Co2NBr (P-4m2)

This crystal was built from Cu2NCl (C2; itself made from CuO by substitution) by replacing Cu by Co, then replacing Cl by Br.

Method
VASP relaxed the cell in PBEsol, with PBE PAW potentials (N, Co, Br), a 520 eV cutoff, Gaussian smearing of 0.1 eV. That geometry also served for r2SCAN (GPAW). A copy was also relaxed with the machine-learned potential PET-MAD-S 1.6.

Computing times, on virtual CPUs of a shared server
Method | k-points | One run
PBEsol (VASP) | 12×12×6 | not given
r2SCAN (GPAW) | 12×12×6 | 4.7 min on 2 CPUs
PET-MAD-S 1.6 | n/a | under 1 s on 1 CPU
One run is the wall time to compute the 4-atom cell from scratch, at fixed geometry with those k-points, plus any analysis of its bands, orbitals and charges, which differs between methods.

The density of states is a broadened average over interpolated bands, and can be 20% or more from the value at the Fermi level itself. The orbitals' densities at the program's own Fermi level add up to more than the PBEsol density of states. Two such values in three are over 10% too low, and some by half. The properties listed below are for a state with no moment on Co. The formation energy's elemental references include the Br2 molecule. The Fermi velocity is from interpolated bands, which at times puts it 10 to 20% too low.

Structure
The crystal is tetragonal, P-4m2 (No. 115), with a = 3.099 Å, c = 5.669 Å. Its sites are N 1c (1/2, 1/2, 1/2); Br 1b (1/2, 1/2, 0); Co 2g (1/2, 0, 0.346).

Stability
At 0 K, PBEsol finds no imaginary vibration at the zone centre, though PET-MAD-S 1.6 finds almost no stiffness against one strain. In PBEsol it is unstable against its elements.

Properties
Formation energy (eV/atom): PBEsol gives 0.127
Volume per atom (Å³): PBEsol gives 13.62, PET-MAD-S 1.6 gives 13.88
Bulk modulus (GPa): PBEsol gives 99
Density of states at E_F (states/eV per atom): PBEsol gives 0.85, r2SCAN gives 0.54
Shear modulus (GPa): PBEsol gives 21
Debye temperature from elasticity (K): PBEsol gives 255
Highest phonon at Γ (cm⁻¹): PBEsol gives 699, PET-MAD-S 1.6 gives 660
Mean Fermi velocity (10⁵ m/s): PBEsol gives 1.5, r2SCAN gives 1.6

It has no band gap in PBEsol, and the states at the Fermi level are mainly Co d.